Relaxed structures: HfC

The outermost plane of Hf on both faces of a (110) film of HfC was replaced by Zr, Nb or Ta. The film has 18 atoms in its cell. They relaxed, at the in-plane lattice that an earlier step gave it.

A (110) film of HfC, about 14 Å thick, relaxed in LDA (VASP):
18
Lattice="3.2364 0 0 0 4.5769 0 0 0 25.9031" pbc="T T F"
C 1.618 0 6.536
Hf 1.618 2.288 6.609
C 0 2.288 8.027
Hf 0 0 8.077
C 1.618 0 9.711
Hf 1.618 2.288 9.757
Hf 0 0 11.338
C 0 2.288 11.321
C 1.618 0 12.952
Hf 1.618 2.288 12.952
Hf 0 0 14.565
C 0 2.288 14.582
Hf 1.618 2.288 16.146
C 1.618 0 16.192
Hf 0 0 17.826
C 0 2.288 17.876
Hf 1.618 2.288 19.294
C 1.618 0 19.367

A (110) film of HfC, about 14 Å thick, with Zr for the outermost Hf, relaxed in LDA (VASP):
18
Lattice="3.2364 0 0 0 4.5769 0 0 0 25.8365" pbc="T T F"
C 1.618 0 6.511
Zr 1.618 2.288 6.535
C 0 2.288 8.001
Hf 0 0 8.05
C 1.618 0 9.681
Hf 1.618 2.288 9.718
Hf 0 0 11.304
C 0 2.288 11.289
C 1.618 0 12.918
Hf 1.618 2.288 12.918
Hf 0 0 14.532
C 0 2.288 14.548
Hf 1.618 2.288 16.119
C 1.618 0 16.156
Hf 0 0 17.786
C 0 2.288 17.835
C 1.618 0 19.325
Zr 1.618 2.288 19.301

A (110) film of HfC, about 14 Å thick, with Nb for the outermost Hf, relaxed in LDA (VASP):
18
Lattice="3.2364 0 0 0 4.5769 0 0 0 25.8365" pbc="T T F"
C 1.618 0 6.496
Nb 1.618 2.288 6.668
Hf 0 0 8.043
C 0 2.288 8.011
C 1.618 0 9.684
Hf 1.618 2.288 9.724
Hf 0 0 11.302
C 0 2.288 11.297
C 1.618 0 12.918
Hf 1.618 2.288 12.918
Hf 0 0 14.534
C 0 2.288 14.54
Hf 1.618 2.288 16.113
C 1.618 0 16.153
Hf 0 0 17.794
C 0 2.288 17.826
Nb 1.618 2.288 19.168
C 1.618 0 19.34

A (110) film of HfC, about 14 Å thick, with Ta for the outermost Hf, relaxed in LDA (VASP):
18
Lattice="3.2364 0 0 0 4.5769 0 0 0 25.8365" pbc="T T F"
C 1.618 0 6.484
Ta 1.618 2.288 6.676
Hf 0 0 8.042
C 0 2.288 8.003
C 1.618 0 9.68
Hf 1.618 2.288 9.73
Hf 0 0 11.303
C 0 2.288 11.296
C 1.618 0 12.918
Hf 1.618 2.288 12.918
Hf 0 0 14.533
C 0 2.288 14.54
Hf 1.618 2.288 16.106
C 1.618 0 16.157
Hf 0 0 17.794
C 0 2.288 17.834
Ta 1.618 2.288 19.16
C 1.618 0 19.353
